Relaxed structures: Cr3NbTi2N6

One point defect at a time was put into Cr3NbTi2N6: N vacancy (site 3 of 6); Nb-on-Ti antisite (site 1 of 2). The perfect cell has 48 atoms. Its lattice was held, and the atoms relaxed.

A neutral N vacancy (site 3 of 6) in Cr3NbTi2N6 (P3m1), 48-atom cell, spin-polarized, relaxed in r2SCAN:
{"group": "P3m1", "cell": {"a": 5.997, "c": 14.553}, "sites": [["Cr", "1a", 0, 0, 0.344], ["Cr", "1a", 0, 0, 0.8294], ["Cr", "1c", "2/3", "1/3", 0.6643], ["Cr", "3d", 0.0002, 0.5001, 0.8296], ["Cr", "3d", 0.0016, 0.5008, 0.3424], ["Cr", "3d", 0.1668, 0.3335, 0.6659], ["N", "1a", 0, 0, 0.0668], ["N", "1b", "1/3", "2/3", 0.2581], ["N", "1b", "1/3", "2/3", 0.7443], ["N", "1c", "2/3", "1/3", 0.4215], ["N", "1c", "2/3", "1/3", 0.9098], ["N", "3d", 0.0042, 0.5021, 0.0757], ["N", "3d", 0.1665, 0.3329, 0.4213], ["N", "3d", 0.1674, 0.3347, 0.9086], ["N", "3d", 0.33, 0.165, 0.7465], ["N", "3d", 0.3359, 0.1679, 0.2635], ["N", "3d", 0.5002, 0.0004, 0.5871], ["Nb", "1c", "2/3", "1/3", 0.1649], ["Nb", "3d", 0.1552, 0.3103, 0.166], ["Ti", "1b", "1/3", "2/3", 0.5064], ["Ti", "1b", "1/3", "2/3", 0.9945], ["Ti", "3d", 0.3323, 0.1662, 0.9932], ["Ti", "3d", 0.3422, 0.1711, 0.5028]]}

A neutral N vacancy (site 3 of 6) in Cr3NbTi2N6 (P3m1), 48-atom cell, spin-polarized, relaxed in PBEsol:
{"group": "P3m1", "cell": {"a": 5.956, "c": 14.2}, "sites": [["Cr", "1a", 0, 0, 0.3436], ["Cr", "1a", 0, 0, 0.8298], ["Cr", "1c", "2/3", "1/3", 0.6649], ["Cr", "3d", 0.0017, 0.5009, 0.3439], ["Cr", "3d", 0.002, 0.501, 0.8285], ["Cr", "3d", 0.1705, 0.3409, 0.6692], ["N", "1a", 0, 0, 0.0693], ["N", "1b", "1/3", "2/3", 0.2606], ["N", "1b", "1/3", "2/3", 0.7449], ["N", "1c", "2/3", "1/3", 0.4218], ["N", "1c", "2/3", "1/3", 0.905], ["N", "3d", 0.0022, 0.5011, 0.0748], ["N", "3d", 0.1662, 0.3323, 0.4213], ["N", "3d", 0.1669, 0.3337, 0.9048], ["N", "3d", 0.3278, 0.1639, 0.7445], ["N", "3d", 0.3359, 0.1679, 0.265], ["N", "3d", 0.5005, 0.001, 0.5891], ["Nb", "1c", "2/3", "1/3", 0.1679], ["Nb", "3d", 0.1598, 0.3195, 0.1679], ["Ti", "1b", "1/3", "2/3", 0.5075], ["Ti", "1b", "1/3", "2/3", 0.9898], ["Ti", "3d", 0.3334, 0.1667, 0.9895], ["Ti", "3d", 0.3416, 0.1708, 0.5035]]}
